Relaxed structures: TiNbAl2

In TiNbAl2, every Ti atom was replaced by Ni, Cu or Mo. Each began in the structure of TiNbAl2, and the atoms and the lattice relaxed within its symmetry.

TiNbAl2 (P4/mmm), relaxed in MS1 (VASP):
{"group": "P4/mmm", "cell": {"a": 3.988, "c": 4.112}, "sites": [["Al", "2e", 0, 0.5, 0.5], ["Nb", "1c", 0.5, 0.5, 0], ["Ti", "1a", 0, 0, 0]]}

TiNbAl2 (P4/mmm), relaxed in r2SCAN+rVV10 (our DFT code):
{"group": "P4/mmm", "cell": {"a": 3.975, "c": 4.098}, "sites": [["Al", "2e", 0, 0.5, 0.5], ["Nb", "1c", 0.5, 0.5, 0], ["Ti", "1a", 0, 0, 0]]}

NiNbAl2 (P4/mmm), relaxed in MS1 (VASP):
{"group": "P4/mmm", "cell": {"a": 3.918, "c": 3.738}, "sites": [["Al", "2e", 0, 0.5, 0.5], ["Nb", "1c", 0.5, 0.5, 0], ["Ni", "1a", 0, 0, 0]]}

NiNbAl2 (P4/mmm), relaxed in r2SCAN+rVV10 (our DFT code):
{"group": "P4/mmm", "cell": {"a": 3.905, "c": 3.746}, "sites": [["Al", "2e", 0, 0.5, 0.5], ["Nb", "1c", 0.5, 0.5, 0], ["Ni", "1a", 0, 0, 0]]}

CuNbAl2 (P4/mmm), relaxed in MS1 (VASP):
{"group": "P4/mmm", "cell": {"a": 3.962, "c": 3.748}, "sites": [["Al", "2e", 0, 0.5, 0.5], ["Cu", "1a", 0, 0, 0], ["Nb", "1c", 0.5, 0.5, 0]]}

CuNbAl2 (P4/mmm), relaxed in r2SCAN+rVV10 (our DFT code):
{"group": "P4/mmm", "cell": {"a": 3.954, "c": 3.753}, "sites": [["Al", "2e", 0, 0.5, 0.5], ["Cu", "1a", 0, 0, 0], ["Nb", "1c", 0.5, 0.5, 0]]}

MoNbAl2 (P4/mmm), unstable to distortion according to a learned potential, relaxed in MS1 (VASP):
{"group": "P4/mmm", "cell": {"a": 3.893, "c": 4.196}, "sites": [["Al", "2e", 0, 0.5, 0.5], ["Mo", "1a", 0, 0, 0], ["Nb", "1c", 0.5, 0.5, 0]]}

MoNbAl2 (P4/mmm), unstable to distortion according to a learned potential, relaxed in r2SCAN+rVV10 (our DFT code):
{"group": "P4/mmm", "cell": {"a": 3.888, "c": 4.185}, "sites": [["Al", "2e", 0, 0.5, 0.5], ["Mo", "1a", 0, 0, 0], ["Nb", "1c", 0.5, 0.5, 0]]}

MoNbAl2 (P4/mmm), held on the lattice of TiNbAl2, relaxed in r2SCAN (our DFT code):
{"group": "P4/mmm", "cell": {"a": 3.984, "c": 4.103}, "sites": [["Al", "2e", 0, 0.5, 0.5], ["Mo", "1a", 0, 0, 0], ["Nb", "1c", 0.5, 0.5, 0]]}

MoNbAl2 (P4/mmm), held on the lattice of TiNbAl2, relaxed in PBEsol (our DFT code):
{"group": "P4/mmm", "cell": {"a": 3.953, "c": 4.097}, "sites": [["Al", "2e", 0, 0.5, 0.5], ["Mo", "1a", 0, 0, 0], ["Nb", "1c", 0.5, 0.5, 0]]}

MoNbAl2 (P4/mmm), held on the lattice of TiNbAl2, relaxed in LDA (GPAW):
{"group": "P4/mmm", "cell": {"a": 3.913, "c": 4.071}, "sites": [["Al", "2e", 0, 0.5, 0.5], ["Mo", "1a", 0, 0, 0], ["Nb", "1c", 0.5, 0.5, 0]]}

MoNbAl2 (P4/mmm), held on the lattice of TiNbAl2, relaxed in MS1 (VASP):
{"group": "P4/mmm", "cell": {"a": 3.988, "c": 4.112}, "sites": [["Al", "2e", 0, 0.5, 0.5], ["Mo", "1a", 0, 0, 0], ["Nb", "1c", 0.5, 0.5, 0]]}

MoNbAl2 (P4/mmm), held on the lattice of TiNbAl2, relaxed in r2SCAN+rVV10 (our DFT code):
{"group": "P4/mmm", "cell": {"a": 3.975, "c": 4.098}, "sites": [["Al", "2e", 0, 0.5, 0.5], ["Mo", "1a", 0, 0, 0], ["Nb", "1c", 0.5, 0.5, 0]]}
